Crystal record: TaNbN2 (C2)

TaNbN2 was built from TaNbN2 (Imm2; itself made from NbN by substitution) by rearranging the Nb and Ta atoms into a pattern of space group C2.

PBE: plane-wave DFT (VASP), gave the structure
MACE-MPA-0: machine-learned potential, relaxed for itself

Computing times, on virtual CPUs of a shared server
Method | k-points | One run
PBE (VASP) | 7×7×7 | 3.7 min on 8 CPUs
TPSS (VASP) | 7×7×7 | 5.1 min on 16 CPUs
MACE-MPA-0 | n/a | under 1 s on 1 CPU
One run is the wall time to compute the 16-atom cell from scratch, at fixed geometry with those k-points, plus any analysis of its bands, orbitals and charges, which differs between methods.

The density of states is a broadened average over interpolated bands, and can be 20% or more from the value at the Fermi level itself. The k-mesh alone can make changes of about 3% in the density of states, so its trend here is hardly resolved.

data_TaNbN2
_symmetry_space_group_name_H-M 'C2'
_symmetry_Int_Tables_number 5
_cell_length_a 5.913
_cell_length_b 10.24
_cell_length_c 6.494
_cell_angle_alpha 90
_cell_angle_beta 117.08
_cell_angle_gamma 90
loop_
_atom_site_label
_atom_site_fract_x
_atom_site_fract_y
_atom_site_fract_z
N1 0.127 0.1675 0.2509
N2 0.3766 0.4157 0.2503
N3 0.1236 0.6685 0.2503
N4 0.1261 0.4167 0.7491
Nb1 0 0.3333 0
Nb2 0 0.0837 0.5
Ta1 0 0.8337 0
Ta2 0 0.5842 0.5
Nb3 0.2512 0.584 0.001
Ta3 0.2502 0.3335 0.4989

Method | Formation energy (eV/atom) | Volume per atom (Å³) | Bulk modulus (GPa) | Density of states within 0.4 eV of E_F (states/eV per atom)
PBE | −1.166 | 10.94 | n/a | 0.09
MACE-MPA-0 | −1.092 | 10.91 | 408 | n/a

It has no band gap in PBE, and the states at the Fermi level are mainly Nb d and Ta d.

At 0 K, MACE-MPA-0 finds no imaginary vibration at the zone centre.